Relaxed structures: InAl5P5Sb

In InAl5P5Sb, every P atom was replaced by N or As. Each began in the structure of InAl5P5Sb, and the atoms and the lattice relaxed within its symmetry.

InAl5P5Sb (Cm), relaxed in PBEsol (VASP):
{"group": "Cm", "cell": {"a": 13.25, "b": 3.994, "c": 11.294, "beta": 115.25}, "sites": [["Al", "2a", 0.003, 0, 0.9989], ["Al", "2a", 0.169, 0.5, 0.3342], ["Al", "2a", 0.1752, 0.5, 0.8471], ["Al", "2a", 0.317, 0, 0.6707], ["Al", "2a", 0.5, 0.5, 0.4837], ["In", "2a", 0.3363, 0, 0.1649], ["P", "2a", 0.0111, 0.5, 0.1226], ["P", "2a", 0.1623, 0, 0.9534], ["P", "2a", 0.1659, 0, 0.4531], ["P", "2a", 0.3316, 0.5, 0.2964], ["P", "2a", 0.3321, 0.5, 0.7984], ["Sb", "2a", 0.4966, 0, 0.6267]]}

InAl5N5Sb (Cm), relaxed in PBEsol (VASP):
{"group": "Cm", "cell": {"a": 10.791, "b": 3.194, "c": 10.789, "beta": 112.88}, "sites": [["Al", "2a", 0.008, 0, 0.5755], ["Al", "2a", 0.1832, 0.5, 0.2553], ["Al", "2a", 0.3106, 0, 0.1137], ["Al", "2a", 0.3442, 0, 0.7016], ["Al", "2a", 0.4871, 0.5, 0.9852], ["In", "2a", 0.1576, 0.5, 0.8402], ["N", "2a", 0.1499, 0, 0.1457], ["N", "2a", 0.1748, 0, 0.7165], ["N", "2a", 0.3338, 0.5, 0.0328], ["N", "2a", 0.37, 0.5, 0.6271], ["N", "2a", 0.481, 0, 0.8885], ["Sb", "2a", 0.4998, 0, 0.3679]]}

InAl5As5Sb (Cm), relaxed in PBEsol (VASP):
{"group": "Cm", "cell": {"a": 13.669, "b": 4.123, "c": 11.649, "beta": 115.24}, "sites": [["Al", "2a", 0.0003, 0, 0.4907], ["Al", "2a", 0.0023, 0, 0.9983], ["Al", "2a", 0.168, 0.5, 0.3351], ["Al", "2a", 0.1722, 0.5, 0.8413], ["Al", "2a", 0.3221, 0, 0.6694], ["As", "2a", 0.0103, 0.5, 0.1226], ["As", "2a", 0.1619, 0, 0.9514], ["As", "2a", 0.1654, 0, 0.4551], ["As", "2a", 0.3323, 0.5, 0.2989], ["As", "2a", 0.3324, 0.5, 0.796], ["In", "2a", 0.3355, 0, 0.1652], ["Sb", "2a", 0.4973, 0, 0.6263]]}

InAl5As5Sb (Cm), held on the lattice of InAl5P5Sb, relaxed in r2SCAN (VASP):
{"group": "Cm", "cell": {"a": 13.273, "b": 3.998, "c": 11.316, "beta": 115.26}, "sites": [["Al", "2a", 0.0005, 0, 0.4903], ["Al", "2a", 0.002, 0, 0.9981], ["Al", "2a", 0.168, 0.5, 0.3355], ["Al", "2a", 0.1725, 0.5, 0.8416], ["Al", "2a", 0.3212, 0, 0.6696], ["As", "2a", 0.0117, 0.5, 0.1225], ["As", "2a", 0.161, 0, 0.9504], ["As", "2a", 0.1656, 0, 0.4551], ["As", "2a", 0.332, 0.5, 0.2994], ["As", "2a", 0.3326, 0.5, 0.7963], ["In", "2a", 0.336, 0, 0.1643], ["Sb", "2a", 0.4968, 0, 0.6268]]}

InAl5As5Sb (Cm), held on the lattice of InAl5P5Sb, relaxed in PBEsol (VASP):
{"group": "Cm", "cell": {"a": 13.251, "b": 3.994, "c": 11.295, "beta": 115.25}, "sites": [["Al", "2a", 0.0007, 0, 0.4905], ["Al", "2a", 0.002, 0, 0.9983], ["Al", "2a", 0.168, 0.5, 0.3355], ["Al", "2a", 0.1727, 0.5, 0.8416], ["Al", "2a", 0.3209, 0, 0.6697], ["As", "2a", 0.0114, 0.5, 0.1226], ["As", "2a", 0.1611, 0, 0.9506], ["As", "2a", 0.1658, 0, 0.4549], ["As", "2a", 0.3319, 0.5, 0.2988], ["As", "2a", 0.3329, 0.5, 0.7963], ["In", "2a", 0.336, 0, 0.1642], ["Sb", "2a", 0.4966, 0, 0.6269]]}
